Relaxed structures: Ru4CuAl5

Films of Ru4CuAl5 were cut with (110) or (101) faces. Each has the bulk's composition, and bare surfaces. Indices refer to the conventional cell of the ordered crystal (P4/mmm). On the cubic axes of the simpler crystal in which Cu and Ru aren't told apart, (110) is of the type {110} and (101) is of the type {510}. The in-plane lattice was held at the bulk's, and all atoms relaxed.

The (110) surface of Ru4CuAl5 (P4/mmm), 8.5 Å film, relaxed in r2SCAN:
40
Lattice="14.5564 0 0 0 4.2616 0 0 0 19.3818" pbc="T T F"
Cu 0 2.131 6.404
Al 1.459 0 6.474
Al 13.097 0 6.474
Ru 2.839 2.131 6.482
Ru 5.806 2.131 6.538
Ru 8.75 2.131 6.538
Ru 11.717 2.131 6.482
Al 4.328 0 6.571
Al 7.278 0 6.596
Al 10.228 0 6.571
Al 1.485 2.131 8.543
Al 13.071 2.131 8.543
Al 4.31 2.131 8.618
Al 7.278 2.131 8.632
Al 10.247 2.131 8.618
Cu 0 0 8.736
Ru 2.779 0 8.652
Ru 5.787 0 8.668
Ru 8.769 0 8.668
Ru 11.777 0 8.652
Cu 0 2.131 10.646
Al 7.278 0 10.75
Ru 2.779 2.131 10.73
Ru 5.787 2.131 10.713
Ru 8.769 2.131 10.713
Ru 11.777 2.131 10.73
Al 1.485 0 10.838
Al 4.31 0 10.764
Al 10.247 0 10.764
Al 13.071 0 10.838
Ru 5.806 0 12.844
Ru 8.75 0 12.844
Al 4.328 2.131 12.811
Al 7.278 2.131 12.786
Al 10.228 2.131 12.811
Ru 2.839 0 12.899
Ru 11.717 0 12.899
Al 1.459 2.131 12.908
Al 13.097 2.131 12.908
Cu 0 0 12.978

The (110) surface of Ru4CuAl5 (P4/mmm), 8.5 Å film, relaxed in PBEsol:
40
Lattice="14.5173 0 0 0 4.254 0 0 0 19.3818" pbc="T T F"
Cu 0 2.127 6.401
Al 1.456 0 6.452
Al 4.312 0 6.545
Al 10.205 0 6.545
Al 13.061 0 6.452
Ru 2.838 2.127 6.505
Ru 11.679 2.127 6.505
Al 7.259 0 6.562
Ru 5.79 2.127 6.577
Ru 8.728 2.127 6.577
Ru 2.771 0 8.649
Ru 11.746 0 8.649
Al 1.467 2.127 8.554
Al 4.288 2.127 8.638
Al 10.229 2.127 8.638
Al 13.05 2.127 8.554
Cu 0 0 8.717
Ru 5.774 0 8.661
Ru 8.743 0 8.661
Al 7.259 2.127 8.652
Al 4.288 0 10.744
Al 7.259 0 10.729
Al 10.229 0 10.744
Cu 0 2.127 10.665
Ru 2.771 2.127 10.733
Ru 5.774 2.127 10.721
Ru 8.743 2.127 10.721
Ru 11.746 2.127 10.733
Al 1.467 0 10.827
Al 13.05 0 10.827
Ru 5.79 0 12.805
Ru 8.728 0 12.805
Al 4.312 2.127 12.836
Al 7.259 2.127 12.82
Al 10.205 2.127 12.836
Ru 2.838 0 12.877
Ru 11.679 0 12.877
Al 1.456 2.127 12.93
Al 13.061 2.127 12.93
Cu 0 0 12.981

The (101) surface of Ru4CuAl5 (P4/mmm), 11.8 Å film, relaxed in r2SCAN:
40
Lattice="14.865 0 0 0 3.0134 0 0 0 24.1872" pbc="T T F"
Al 0.9 1.507 6.553
Ru 8.726 0 6.71
Ru 11.219 0 7.166
Al 3.913 1.507 7.264
Cu 14.074 0 7.584
Al 6.946 1.507 7.828
Ru 2.103 0 8.062
Al 9.674 1.507 8.521
Ru 5.116 0 8.752
Al 12.41 1.507 8.791
Al 0.479 1.507 9.348
Ru 7.965 0 9.593
Al 3.314 1.507 9.97
Ru 10.92 0 10.152
Cu 13.617 0 10.552
Al 6.194 1.507 10.667
Ru 1.486 0 11.064
Al 9.132 1.507 11.346
Ru 4.432 0 11.738
Al 11.904 1.507 11.879
Al 14.766 1.507 12.309
Ru 7.374 0 12.449
Al 2.674 1.507 12.841
Ru 10.32 0 13.124
Al 5.611 1.507 13.52
Cu 13.053 0 13.635
Ru 0.885 0 14.035
Al 8.491 1.507 14.217
Ru 3.84 0 14.594
Al 11.327 1.507 14.839
Ru 6.689 0 15.435
Al 14.261 1.507 15.396
Al 2.131 1.507 15.666
Ru 9.703 0 16.125
Al 4.86 1.507 16.359
Cu 12.597 0 16.604
Al 7.893 1.507 16.924
Ru 0.587 0 17.021
Ru 3.08 0 17.478
Al 10.906 1.507 17.634

The (101) surface of Ru4CuAl5 (P4/mmm), 11.8 Å film, relaxed in PBEsol:
40
Lattice="14.8257 0 0 0 3.008 0 0 0 24.1872" pbc="T T F"
Al 0.908 1.504 6.546
Ru 8.721 0 6.74
Ru 11.212 0 7.19
Al 3.907 1.504 7.263
Cu 14.024 0 7.549
Al 6.918 1.504 7.809
Ru 2.099 0 8.077
Al 9.66 1.504 8.534
Ru 5.104 0 8.771
Al 12.405 1.504 8.803
Al 0.469 1.504 9.343
Ru 7.943 0 9.595
Al 3.304 1.504 9.973
Ru 10.896 0 10.158
Cu 13.584 0 10.561
Al 6.172 1.504 10.665
Ru 1.482 0 11.066
Al 9.115 1.504 11.346
Ru 4.418 0 11.75
Al 11.881 1.504 11.88
Al 14.719 1.504 12.307
Ru 7.356 0 12.437
Al 2.659 1.504 12.842
Ru 10.292 0 13.121
Al 5.602 1.504 13.523
Cu 13.016 0 13.626
Ru 0.878 0 14.029
Al 8.47 1.504 14.214
Ru 3.831 0 14.592
Al 11.305 1.504 14.844
Ru 6.67 0 15.416
Al 14.195 1.504 15.384
Al 2.114 1.504 15.653
Ru 9.675 0 16.11
Al 4.856 1.504 16.378
Cu 12.576 0 16.638
Al 7.867 1.504 16.924
Ru 0.562 0 16.997
Ru 3.054 0 17.447
Al 10.866 1.504 17.641
